Relaxed structures: Ag3In4

In Ag3In4, every Ag atom was replaced by Ni, Pd or Au. Each began in the structure of Ag3In4, and the atoms and the lattice relaxed within its symmetry.

Pd3In4 (I4/mmm), unstable to distortion according to a learned potential, relaxed in LDA (VASP):
{"group": "I4/mmm", "cell": {"a": 3.274, "c": 23.134}, "sites": [["In", "4e", 0, 0, 0.0679], ["In", "4e", 0, 0, 0.204], ["Pd", "2b", 0, 0, 0.5], ["Pd", "4e", 0, 0, 0.3652]]}

Pd3In4 (I4/mmm), held on the lattice of Ag3In4, relaxed in LDA (VASP):
{"group": "I4/mmm", "cell": {"a": 3.079, "c": 29.345}, "sites": [["In", "4e", 0, 0, 0.0616], ["In", "4e", 0, 0, 0.1858], ["Pd", "2b", 0, 0, 0.5], ["Pd", "4e", 0, 0, 0.3786]]}
